Relaxed structures: Ta5W

Films of Ta5W were cut with (110) or (101) faces. Each has the bulk's composition, and bare surfaces. Indices refer to the conventional cell of the ordered crystal (P4/mmm). On the cubic axes of the simpler crystal in which Ta and W aren't told apart, (110) is of the type {110} and (101) is of the type {310}. The in-plane lattice was held at the bulk's, and all atoms relaxed.

Ta5W (P4/mmm), relaxed in r2SCAN:
{"group": "P4/mmm", "cell": {"a": 3.268, "c": 9.903}, "sites": [["Ta", "1a", 0, 0, 0], ["Ta", "2g", 0, 0, 0.3412], ["Ta", "2h", 0.5, 0.5, 0.1674], ["W", "1d", 0.5, 0.5, 0.5]]}

Ta5W (P4/mmm), relaxed in PBEsol:
{"group": "P4/mmm", "cell": {"a": 3.245, "c": 9.84}, "sites": [["Ta", "1a", 0, 0, 0], ["Ta", "2g", 0, 0, 0.3404], ["Ta", "2h", 0.5, 0.5, 0.1676], ["W", "1d", 0.5, 0.5, 0.5]]}

The (110) surface of Ta5W (P4/mmm), 9.2 Å film, relaxed in r2SCAN:
24
Lattice="9.9028 0 0 0 4.6221 0 0 0 19.9054" pbc="T T F"
Ta 1.655 0 6.593
W 4.951 0 6.605
Ta 8.247 0 6.593
Ta 0 2.311 6.572
Ta 3.405 2.311 6.611
Ta 6.498 2.311 6.611
Ta 0 0 8.794
Ta 3.359 0 8.795
Ta 6.544 0 8.795
Ta 1.652 2.311 8.781
W 4.951 2.311 8.805
Ta 8.251 2.311 8.781
Ta 1.652 0 11.125
W 4.951 0 11.1
Ta 8.251 0 11.125
Ta 0 2.311 11.111
Ta 3.359 2.311 11.11
Ta 6.544 2.311 11.11
Ta 0 0 13.333
Ta 3.405 0 13.294
Ta 6.498 0 13.294
Ta 1.655 2.311 13.312
W 4.951 2.311 13.301
Ta 8.247 2.311 13.312

The (110) surface of Ta5W (P4/mmm), 9.2 Å film, relaxed in PBEsol:
24
Lattice="9.8396 0 0 0 4.5886 0 0 0 19.9054" pbc="T T F"
Ta 1.646 0 6.609
W 4.92 0 6.634
Ta 8.193 0 6.609
Ta 0 2.294 6.592
Ta 3.376 2.294 6.62
Ta 6.464 2.294 6.62
Ta 0 0 8.802
Ta 3.33 0 8.804
Ta 6.509 0 8.804
Ta 1.639 2.294 8.788
W 4.92 2.294 8.812
Ta 8.2 2.294 8.788
Ta 1.639 0 11.118
W 4.92 0 11.093
Ta 8.2 0 11.118
Ta 0 2.294 11.103
Ta 3.33 2.294 11.102
Ta 6.509 2.294 11.102
Ta 0 0 13.314
Ta 3.376 0 13.285
Ta 6.464 0 13.285
Ta 1.646 2.294 13.296
W 4.92 2.294 13.271
Ta 8.193 2.294 13.296

The (101) surface of Ta5W (P4/mmm), 12.4 Å film, relaxed in r2SCAN:
24
Lattice="10.4282 0 0 0 3.2683 0 0 0 24.3698" pbc="T T F"
Ta 6.066 0 6.671
Ta 1.099 1.634 6.685
Ta 9.437 0 7.466
W 4.208 1.634 7.564
Ta 7.263 1.634 8.513
Ta 2.133 0 8.59
Ta 10.425 1.634 9.55
Ta 5.157 0 9.61
Ta 8.344 0 10.607
W 3.142 1.634 10.651
Ta 1.119 0 11.665
Ta 6.263 1.634 11.705
Ta 4.121 0 12.705
Ta 9.405 1.634 12.665
W 2.098 1.634 13.719
Ta 7.324 0 13.763
Ta 0.084 0 14.76
Ta 5.244 1.634 14.82
Ta 3.107 0 15.78
Ta 8.405 1.634 15.857
W 1.032 1.634 16.805
Ta 6.232 0 16.904
Ta 9.603 0 17.699
Ta 4.141 1.634 17.685

The (101) surface of Ta5W (P4/mmm), 12.4 Å film, relaxed in PBEsol:
24
Lattice="10.3608 0 0 0 3.2447 0 0 0 24.3698" pbc="T T F"
Ta 6.04 0 6.701
Ta 1.1 1.622 6.717
Ta 9.389 0 7.508
W 4.189 1.622 7.599
Ta 7.233 1.622 8.542
Ta 2.126 0 8.613
Ta 5.135 0 9.619
Ta 0.007 1.622 9.573
Ta 8.299 0 10.629
W 3.124 1.622 10.667
Ta 1.103 0 11.671
Ta 6.221 1.622 11.698
Ta 4.104 0 12.699
Ta 9.346 1.622 12.672
Ta 7.268 0 13.741
W 2.083 1.622 13.703
Ta 0.071 0 14.751
Ta 5.2 1.622 14.797
Ta 3.081 0 15.757
Ta 8.334 1.622 15.828
W 1.017 1.622 16.771
Ta 6.178 0 16.862
Ta 9.527 0 17.668
Ta 4.106 1.622 17.653
